Orthorhombic Cd2ZrO4 from first principles

This crystal was built from Mg2SnO4 (Imma) by replacing Sn by Zr, then replacing Mg by Cd.

The geometry is from r2SCAN (500 eV cutoff) under symmetry constraints. Single-point runs followed with the hybrid HSE06. Values from PBEsol follow a separate relaxation.

Computing times, on virtual CPUs of a shared AMD EPYC server
Method | k-points | One run
r2SCAN | 5×5×5 | 51 s on 1 CPU
PBEsol | 5×5×5 | 40 s on 1 CPU
r2SCAN+D3(BJ) | 5×5×5 | 30 s on 1 CPU
HSE06 | 3×3×3 | 60 s on 1 CPU
HISS | 3×3×3 | 71 s on 1 CPU
One run is the wall time to compute the 14-atom cell from scratch, at fixed geometry with those k-points, plus any analysis of its bands, orbitals and charges, which differs between methods.

Property | Method and value
Band gap (eV) | r2SCAN gives 1.99, HSE06 gives 2.98, PBEsol gives 1.45
Formation energy (eV/atom) | r2SCAN gives −2.255, PBEsol gives −2.051
Volume per atom (Å³) | r2SCAN gives 14.29, PBEsol gives 14.11
Mean static permittivity | r2SCAN gives 17.5, PBEsol gives 18.9
Bulk modulus (GPa) | PBEsol gives 133
Harmonic-mean electron mass (m_e) | r2SCAN gives 0.325, PBEsol gives 0.298

In r2SCAN the gap is indirect; the valence edge is mainly O p; the conduction edge is mainly Cd s and O s. The hybrid HISS in a DFT program disagrees on the band gap, giving 3.82 eV.

At 0 K, r2SCAN finds no imaginary vibration at the zone centre.

The crystal is orthorhombic (Imma). Its primitive cell in fractional coordinates:
a, b, c = 6.614, 6.614, 6.614 Å; α, β, γ = 122°, 120.8°, 87.59°
O 0.7283 0.2182 0.5101
O 0.2717 0.7818 0.4899
O 0.2081 0.2182 0.9899
O 0.7919 0.7818 0.0101
O 0.7482 0.2138 0.9655
O 0.2518 0.7862 0.0345
O 0.7482 0.7827 0.5345
O 0.2518 0.2173 0.4655
Cd 0 0.5 0
Cd 0 0 0.5
Cd 0.3881 0.6381 0.75
Cd 0.6119 0.3619 0.25
Zr 0.5 0 0.5
Zr 0 0 0

Zr has 6 O at 2.08 to 2.14 Å.